Relaxed structures: Hf15PdN16

A second Pd atom was put on Hf sites at different distances from the first, in Pd-doped HfN. All runs used one cell of 32 atoms, in which the atoms and the lattice relaxed.

Hf15PdN16 (Fmm2), relaxed in PBEsol:
{"group": "Fmm2", "cell": {"a": 9.013, "b": 12.77, "c": 12.81}, "sites": [["Hf", "4a", 0, 0, 0.249], ["Hf", "4a", 0, 0, 0.4998], ["Hf", "4a", 0, 0, 0.7476], ["Hf", "8c", 0, 0.2487, 0.0024], ["Hf", "8c", 0, 0.2493, 0.25], ["Hf", "16e", 0.2477, 0.1237, 0.1254], ["Hf", "16e", 0.2484, 0.1238, 0.8777], ["N", "8b", 0.25, 0.25, 0.0011], ["N", "8b", 0.25, 0.25, 0.2524], ["N", "8c", 0, 0.1245, 0.6264], ["N", "8c", 0, 0.125, 0.3765], ["N", "8c", 0, 0.128, 0.132], ["N", "8c", 0, 0.1386, 0.8701], ["N", "8d", 0.2393, 0, 0.5054], ["N", "8d", 0.2498, 0, 0.7514], ["Pd", "4a", 0, 0, 0.955]]}

Hf15PdN16 (Fmm2), relaxed in r2SCAN:
{"group": "Fmm2", "cell": {"a": 9.062, "b": 12.857, "c": 12.871}, "sites": [["Hf", "4a", 0, 0, 0.2525], ["Hf", "4a", 0, 0, 0.5], ["Hf", "4a", 0, 0, 0.7514], ["Hf", "8c", 0, 0.2492, 0.9972], ["Hf", "8c", 0, 0.2493, 0.75], ["Hf", "16e", 0.2475, 0.1235, 0.8746], ["Hf", "16e", 0.2481, 0.1235, 0.1221], ["N", "8b", 0.25, 0.25, 0.2474], ["N", "8b", 0.25, 0.25, 0.4991], ["N", "8c", 0, 0.1244, 0.3732], ["N", "8c", 0, 0.1248, 0.6236], ["N", "8c", 0, 0.1284, 0.8678], ["N", "8c", 0, 0.1408, 0.1295], ["N", "8d", 0.2382, 0, 0.4944], ["N", "8d", 0.2499, 0, 0.2487], ["Pd", "4a", 0, 0, 0.0468]]}

Hf7PdN8 (Cm), close pair, relaxed in PBEsol:
{"group": "Cm", "cell": {"a": 9.065, "b": 12.824, "c": 7.861, "beta": 125.01}, "sites": [["Hf", "2a", 0.008, 0.5, 0.0118], ["Hf", "2a", 0.2454, 0, 0.4908], ["Hf", "4b", 0.0084, 0.2466, 0.0157], ["Hf", "4b", 0.1275, 0.1216, 0.7562], ["Hf", "4b", 0.1335, 0.378, 0.7569], ["Hf", "4b", 0.2528, 0.2554, 0.5017], ["Hf", "4b", 0.3747, 0.1237, 0.2538], ["Hf", "4b", 0.3814, 0.3775, 0.2581], ["N", "2a", 0.0184, 0, 0.5093], ["N", "2a", 0.2483, 0.5, 0.0125], ["N", "2a", 0.2661, 0, 0.0111], ["N", "2a", 0.4878, 0, 0.5161], ["N", "4b", 0.0066, 0.2509, 0.5088], ["N", "4b", 0.1266, 0.3681, 0.2401], ["N", "4b", 0.1377, 0.1278, 0.271], ["N", "4b", 0.2551, 0.25, 0.0065], ["N", "4b", 0.3815, 0.1228, 0.7577], ["N", "4b", 0.3869, 0.3501, 0.7615], ["Pd", "2a", 0.1778, 0.5, 0.4427], ["Pd", "2a", 0.4294, 0.5, 0.8566]]}

Hf7PdN8 (Cm), close pair, relaxed in r2SCAN:
{"group": "Cm", "cell": {"a": 9.125, "b": 12.901, "c": 7.91, "beta": 125.11}, "sites": [["Hf", "2a", 0.2564, 0.5, 0.5108], ["Hf", "2a", 0.4919, 0, 0.9864], ["Hf", "4b", 0.119, 0.1227, 0.7423], ["Hf", "4b", 0.1261, 0.3765, 0.7462], ["Hf", "4b", 0.2482, 0.2444, 0.4989], ["Hf", "4b", 0.367, 0.1215, 0.2432], ["Hf", "4b", 0.374, 0.379, 0.2442], ["Hf", "4b", 0.4921, 0.254, 0.9841], ["N", "2a", 0.0141, 0.5, 0.4811], ["N", "2a", 0.2331, 0.5, 0.9893], ["N", "2a", 0.2545, 0, 0.9876], ["N", "2a", 0.482, 0.5, 0.4913], ["N", "4b", 0.1143, 0.1511, 0.2389], ["N", "4b", 0.1194, 0.3776, 0.2418], ["N", "4b", 0.2458, 0.2503, 0.9941], ["N", "4b", 0.3622, 0.3718, 0.728], ["N", "4b", 0.3736, 0.1326, 0.7613], ["N", "4b", 0.494, 0.2489, 0.4909], ["Pd", "2a", 0.0709, 0, 0.1425], ["Pd", "2a", 0.3251, 0, 0.5561]]}
